Monoclinic Cu4Zr2TeS5 from first principles

Cu4Zr2TeS5 was built from Cu2ZrTe3 (C2/m) by replacing 83.3% of the Te by S in an ordered pattern.

Structure relaxed by r2SCAN in the program VASP. Also run on that structure: the hybrid HSE06 (VASP). Relaxed separately: PBEsol (VASP) and the machine-learned potential PET-OMAD-S.

Computing times, on virtual CPUs of a shared Intel Xeon server
Method | k-points | One run
r2SCAN (VASP) | 7×4×7 | not given
r2SCAN (GPAW) | 7×4×7 | 22 min on 8 CPUs
PBEsol (VASP) | 7×4×7 | not given
HSE06 (VASP) | 4×2×4 | not given
PET-OMAD-S | n/a | under 1 s on 1 CPU
One run is the wall time to compute the 12-atom cell from scratch, at fixed geometry with those k-points, plus any analysis of its bands, orbitals and charges, which differs between methods.

An atom moved by 1.7 Å as the cell relaxed, so its bonds may not be those that it was built with. Spin-orbit coupling is left out of the properties listed below, though the crystal holds Te. The formation energy's elemental references include the S8 molecule.

The crystal is monoclinic (Cm). Its primitive cell in POSCAR format:
Cu4Zr2TeS5
1.0
0 3.8244 0
-1.0214 0 6.6265
9.4951 -1.9122 0.0689
Cu Zr S Te
4 2 5 1
Direct
0.0483 0.1909 0.0966
0.9528 0.8505 0.9056
0.3491 0.3833 0.6982
0.7108 0.4512 0.4216
0.3273 0.9352 0.6547
0.6446 0.049 0.2893
0.0765 0.8629 0.153
0.2352 0.2329 0.4704
0.7443 0.7859 0.4886
0.41 0.6918 0.82
0.5891 0.3566 0.1781
0.912 0.2097 0.8239

At 0 K, PET-OMAD-S finds no imaginary vibration in a supercell of 48 atoms.

Band gap (eV): r2SCAN gives 0.28, HSE06 gives 0.79, PBEsol gives 0.00
Formation energy (eV/atom): r2SCAN gives −0.966, PBEsol gives −0.840, PET-OMAD-S gives −0.847
Volume per atom (Å³): r2SCAN gives 20.07, PBEsol gives 19.21, PET-OMAD-S gives 19.34
Bulk modulus (GPa): PET-OMAD-S gives 60